Relaxed structures: MgZrAl

The outermost plane of Al on both faces of a (10-10) film of MgZrAl was replaced by Si, Ga or In. The film has 18 atoms in its cell. They relaxed, at the in-plane lattice that an earlier step gave it.

A (10-10) film of MgZrAl, about 14 Å thick (on the ordered crystal's own axes), relaxed in PBEsol:
18
Lattice="7.8554 0 0 0 3.2841 0 0 0 24.9729" pbc="T T F"
Zr 2.357 1.642 6.592
Al 0.088 0 6.861
Mg 5.043 0 6.89
Al 3.961 1.642 9.018
Mg 1.698 0 9.13
Zr 6.9 1.642 9.05
Mg 5.03 0 11.022
Al 7.84 0 11.341
Zr 2.433 1.642 11.69
Zr 6.36 1.642 13.283
Al 3.912 0 13.632
Mg 1.102 0 13.951
Mg 5.626 0 15.843
Zr 2.972 1.642 15.922
Al 0.033 1.642 15.955
Mg 1.116 0 18.083
Al 4.016 0 18.112
Zr 6.284 1.642 18.381

A (10-10) film of MgZrAl, about 14 Å thick (on the ordered crystal's own axes), with Si for the outermost Al, relaxed in PBEsol:
18
Lattice="7.8554 0 0 0 3.2841 0 0 0 24.7893" pbc="T T F"
Zr 2.223 1.642 6.591
Mg 5.035 0 6.724
Si 0.106 0 6.945
Al 3.998 1.642 8.869
Zr 6.939 1.642 8.929
Mg 1.739 0 9.107
Mg 5.034 0 10.913
Al 7.831 0 11.251
Zr 2.442 1.642 11.605
Zr 6.37 1.642 13.185
Al 3.903 0 13.538
Mg 1.106 0 13.876
Mg 5.667 0 15.682
Al 0.07 1.642 15.92
Zr 3.012 1.642 15.86
Si 4.034 0 17.844
Mg 1.107 0 18.065
Zr 6.151 1.642 18.198

A (10-10) film of MgZrAl, about 14 Å thick (on the ordered crystal's own axes), with Ga for the outermost Al, relaxed in PBEsol:
18
Lattice="7.8554 0 0 0 3.2841 0 0 0 24.7893" pbc="T T F"
Zr 2.31 1.642 6.52
Ga 0.103 0 6.844
Mg 5.055 0 6.764
Al 3.973 1.642 8.899
Zr 6.906 1.642 8.952
Mg 1.713 0 9.064
Mg 5.025 0 10.921
Al 7.834 0 11.252
Zr 2.43 1.642 11.603
Zr 6.357 1.642 13.186
Al 3.907 0 13.537
Mg 1.098 0 13.869
Mg 5.641 0 15.726
Zr 2.979 1.642 15.837
Al 0.045 1.642 15.89
Ga 4.031 0 17.945
Mg 1.128 0 18.025
Zr 6.237 1.642 18.269

A (10-10) film of MgZrAl, about 14 Å thick (on the ordered crystal's own axes), with In for the outermost Al, relaxed in PBEsol:
18
Lattice="7.8554 0 0 0 3.2841 0 0 0 24.7893" pbc="T T F"
Zr 2.45 1.642 6.463
In 0.034 0 6.587
Mg 5.031 0 6.793
Al 3.965 1.642 8.924
Mg 1.699 0 9.011
Zr 6.886 1.642 9.013
Mg 5.023 0 10.936
Al 7.836 0 11.251
Zr 2.426 1.642 11.591
Zr 6.353 1.642 13.198
Al 3.908 0 13.538
Mg 1.095 0 13.853
Mg 5.627 0 15.779
Zr 2.959 1.642 15.776
Al 0.038 1.642 15.865
Mg 1.103 0 17.996
In 3.961 0 18.202
Zr 6.378 1.642 18.327
